Relaxed structures: Y2Sc2InN5

One point defect at a time was put into Y2Sc2InN5: N vacancy (next to 2 In, 1 Sc and 3 Y); Y-on-Sc antisite; H interstitial. The perfect cell has 30 atoms. Its lattice was held, and the atoms relaxed.

A neutral N vacancy (next to 2 In, 1 Sc and 3 Y) in Y2Sc2InN5 (C2/m), 30-atom cell, relaxed in PBE:
29
Lattice="-5.4715 -5.0081 -0.0177 -5.4715 5.0081 -0.0177 3.9563 0 -7.1743" pbc="T T T"
In -1.481 -1.616 -7.165
In -1.481 1.616 -7.165
N -2.97 -3.337 -6.436
N -3.011 0 -6.406
N -2.97 3.337 -6.436
Y -4.51 -1.678 -5.741
Y -4.51 1.678 -5.741
Y 0.985 0 -5.608
N -0.553 -1.661 -4.9
N -6.023 0 -4.922
N -0.553 1.661 -4.9
Sc -1.988 -3.322 -4.319
Sc -2.013 0 -4.256
Sc -1.988 3.322 -4.319
N -3.512 -1.656 -3.576
N 1.962 0 -3.584
N -3.512 1.656 -3.576
Sc -5.068 0 -3.031
Sc -4.98 -3.318 -2.907
Sc -4.98 3.318 -2.907
N -6.452 -1.664 -2.317
N -0.994 0 -2.252
N -6.452 1.664 -2.317
Y -2.413 -1.732 -1.505
Y -7.951 0 -1.51
Y -2.413 1.732 -1.505
N -4.011 -3.331 -0.793
N -4.011 3.331 -0.793
In -0.015 0 -0.023

A neutral Y-on-Sc antisite in Y2Sc2InN5 (C2/m), 30-atom cell, relaxed in PBE:
30
Lattice="-5.4715 -5.0081 -0.0177 -5.4715 5.0081 -0.0177 3.9563 0 -7.1743" pbc="T T T"
N -3.005 0 -6.488
N -2.967 -3.332 -6.416
N -2.967 3.332 -6.416
Y -4.525 -1.673 -5.738
Y 1.001 0 -5.713
Y -4.525 1.673 -5.738
N -0.5 -1.715 -4.904
N -6.018 0 -4.905
N -0.5 1.715 -4.904
Sc -1.982 -3.367 -4.296
Y -1.995 0 -4.32
Sc -1.982 3.367 -4.296
N -3.53 -1.713 -3.578
N -8.946 0 -3.638
N -3.53 1.713 -3.578
Sc -4.987 -3.312 -2.915
Sc -5.029 0 -2.898
Sc -4.987 3.312 -2.915
N -6.443 -1.664 -2.302
N -6.443 1.664 -2.302
N -0.942 0 -2.21
Y -2.485 -1.677 -1.472
Y -7.971 0 -1.507
Y -2.485 1.677 -1.472
N -4.009 -3.335 -0.782
N -4.013 0 -0.779
N -4.009 3.335 -0.782
In -5.477 -1.675 -0.044
In -0.009 0 -0.032
In -5.477 1.675 -0.044

A neutral H interstitial in Y2Sc2InN5 (C2/m), 30-atom cell, relaxed in PBE:
31
Lattice="-5.4715 -5.0081 -0.0177 -5.4715 5.0081 -0.0177 3.9563 0 -7.1743" pbc="T T T"
N -2.935 -3.354 -6.481
N -2.977 0 -6.476
N -2.935 3.354 -6.481
Y -4.504 -1.684 -5.802
Y -4.504 1.684 -5.802
Y 0.999 0 -5.747
H -6.927 0 -5.35
N -0.543 -1.664 -4.963
N -0.543 1.664 -4.963
N -5.977 0 -4.939
Sc -1.989 0 -4.365
Sc -2.019 -3.224 -4.286
Sc -2.019 3.224 -4.286
N -3.495 -1.667 -3.669
N -3.495 1.667 -3.669
N 1.976 0 -3.637
Sc -4.999 -3.333 -3.001
Sc -4.999 3.333 -3.001
Sc -4.998 0 -2.923
N -6.451 -1.683 -2.361
N -0.99 0 -2.363
N -6.451 1.683 -2.361
Y -7.938 0 -1.576
Y -2.499 -1.671 -1.537
Y -2.499 1.671 -1.537
N -4.021 -3.339 -0.839
N -4.036 0 -0.848
N -4.021 3.339 -0.839
In -0.038 0 -0.335
In -5.475 -1.671 -0.06
In -5.475 1.671 -0.06
